Relaxed structures: Ti4RhPd

Films of Ti4RhPd were cut with (110) or (101) faces. Each has the bulk's composition, and bare surfaces. The in-plane lattice was held at the bulk's, and all atoms relaxed.

Ti4RhPd (P4/mmm), relaxed in PBEsol:
{"group": "P4/mmm", "cell": {"a": 3.05, "c": 9.8}, "sites": [["Pd", "1d", 0.5, 0.5, 0.5], ["Rh", "1a", 0, 0, 0], ["Ti", "2g", 0, 0, 0.3332], ["Ti", "2h", 0.5, 0.5, 0.1597]]}

Ti4RhPd (P4/mmm), relaxed in r2SCAN+D3(BJ)-ATM:
{"group": "P4/mmm", "cell": {"a": 3.056, "c": 9.91}, "sites": [["Pd", "1d", 0.5, 0.5, 0.5], ["Rh", "1a", 0, 0, 0], ["Ti", "2g", 0, 0, 0.3332], ["Ti", "2h", 0.5, 0.5, 0.1593]]}

The (110) surface of Ti4RhPd (P4/mmm), 8.6 Å film, relaxed in r2SCAN:
24
Lattice="9.9526 0 0 0 4.3327 0 0 0 19.4707" pbc="T T F"
Ti 1.451 0 6.535
Pd 4.976 0 6.516
Ti 8.502 0 6.535
Rh 0 2.166 6.63
Ti 3.393 2.166 6.556
Ti 6.559 2.166 6.556
Ti 3.3 0 8.601
Ti 6.653 0 8.601
Ti 1.602 2.166 8.631
Ti 8.35 2.166 8.631
Rh 0 0 8.665
Pd 4.976 2.166 8.676
Ti 1.602 0 10.839
Pd 4.976 0 10.795
Ti 8.35 0 10.839
Rh 0 2.166 10.806
Ti 3.3 2.166 10.869
Ti 6.653 2.166 10.869
Rh 0 0 12.841
Ti 3.393 0 12.915
Ti 6.559 0 12.915
Ti 1.451 2.166 12.936
Ti 8.502 2.166 12.936
Pd 4.976 2.166 12.954

The (110) surface of Ti4RhPd (P4/mmm), 8.6 Å film, relaxed in PBEsol:
24
Lattice="9.7997 0 0 0 4.3138 0 0 0 19.4707" pbc="T T F"
Ti 1.445 0 6.545
Pd 4.9 0 6.516
Ti 8.354 0 6.545
Ti 3.336 2.157 6.555
Ti 6.464 2.157 6.555
Rh 0 2.157 6.652
Ti 3.259 0 8.597
Ti 6.54 0 8.597
Ti 1.593 2.157 8.637
Ti 8.207 2.157 8.637
Rh 0 0 8.679
Pd 4.9 2.157 8.701
Ti 1.593 0 10.833
Pd 4.9 0 10.77
Ti 8.207 0 10.833
Rh 0 2.157 10.792
Ti 3.259 2.157 10.874
Ti 6.54 2.157 10.874
Rh 0 0 12.819
Ti 3.336 0 12.916
Ti 6.464 0 12.916
Ti 1.445 2.157 12.926
Ti 8.354 2.157 12.926
Pd 4.9 2.157 12.955

The (110) surface of Ti4RhPd (P4/mmm), 8.6 Å film, relaxed in r2SCAN+D3(BJ)-ATM:
24
Lattice="9.91 0 0 0 4.3215 0 0 0 19.4707" pbc="T T F"
Ti 1.45 0 6.536
Pd 4.955 0 6.517
Ti 8.46 0 6.536
Rh 0 2.161 6.636
Ti 3.377 2.161 6.557
Ti 6.533 2.161 6.557
Ti 3.287 0 8.603
Ti 6.623 0 8.603
Ti 1.599 2.161 8.635
Ti 8.311 2.161 8.635
Rh 0 0 8.67
Pd 4.955 2.161 8.683
Ti 1.599 0 10.835
Pd 4.955 0 10.787
Ti 8.311 0 10.835
Rh 0 2.161 10.801
Ti 3.287 2.161 10.867
Ti 6.623 2.161 10.867
Rh 0 0 12.835
Ti 3.377 0 12.914
Ti 6.533 0 12.914
Ti 1.45 2.161 12.934
Ti 8.46 2.161 12.934
Pd 4.955 2.161 12.953

The (101) surface of Ti4RhPd (P4/mmm), 11.6 Å film, relaxed in r2SCAN:
24
Lattice="10.4134 0 0 0 3.0637 0 0 0 23.7197" pbc="T T F"
Ti 6.551 0 6.614
Ti 0.811 1.532 6.562
Rh 9.557 0 7.528
Pd 4.468 1.532 7.456
Ti 2.269 0 8.326
Ti 7.574 1.532 8.508
Ti 5.397 0 9.37
Ti 0.164 1.532 9.404
Rh 8.568 0 10.433
Pd 3.328 1.532 10.365
Ti 1.348 0 11.378
Ti 6.577 1.532 11.387
Ti 4.466 0 12.342
Ti 9.651 1.532 12.332
Rh 7.66 0 13.286
Pd 2.486 1.532 13.354
Ti 0.417 0 14.35
Ti 5.651 1.532 14.316
Ti 8.654 1.532 15.211
Ti 3.546 0 15.394
Rh 6.671 0 16.191
Pd 1.347 1.532 16.264
Ti 9.677 0 17.106
Ti 5.004 1.532 17.157

The (101) surface of Ti4RhPd (P4/mmm), 11.6 Å film, relaxed in PBEsol:
24
Lattice="10.2635 0 0 0 3.0503 0 0 0 23.7197" pbc="T T F"
Ti 6.509 0 6.632
Ti 0.867 1.525 6.594
Pd 4.43 1.525 7.461
Rh 9.454 0 7.552
Ti 2.266 0 8.353
Ti 7.48 1.525 8.525
Ti 5.333 0 9.376
Ti 0.186 1.525 9.42
Rh 8.456 0 10.445
Pd 3.292 1.525 10.382
Ti 1.326 0 11.384
Ti 6.479 1.525 11.382
Ti 4.404 0 12.336
Ti 9.515 1.525 12.338
Rh 7.538 0 13.274
Pd 2.439 1.525 13.338
Ti 0.398 0 14.344
Ti 5.545 1.525 14.3
Ti 8.514 1.525 15.195
Ti 3.465 0 15.367
Rh 6.54 0 16.167
Pd 1.301 1.525 16.259
Ti 9.485 0 17.088
Ti 4.864 1.525 17.126

The (101) surface of Ti4RhPd (P4/mmm), 11.6 Å film, relaxed in r2SCAN+D3(BJ)-ATM:
24
Lattice="10.3704 0 0 0 3.0558 0 0 0 23.7197" pbc="T T F"
Ti 6.532 0 6.622
Ti 0.827 1.528 6.574
Rh 9.52 0 7.537
Pd 4.446 1.528 7.461
Ti 2.266 0 8.34
Ti 7.544 1.528 8.517
Ti 5.376 0 9.376
Ti 0.167 1.528 9.411
Rh 8.535 0 10.438
Pd 3.318 1.528 10.373
Ti 1.341 0 11.379
Ti 6.548 1.528 11.386
Ti 4.45 0 12.34
Ti 9.613 1.528 12.334
Rh 7.626 0 13.282
Pd 2.473 1.528 13.347
Ti 0.415 0 14.344
Ti 5.624 1.528 14.308
Ti 8.617 1.528 15.203
Ti 3.525 0 15.38
Rh 6.641 0 16.183
Pd 1.345 1.528 16.259
Ti 9.629 0 17.098
Ti 4.964 1.528 17.145
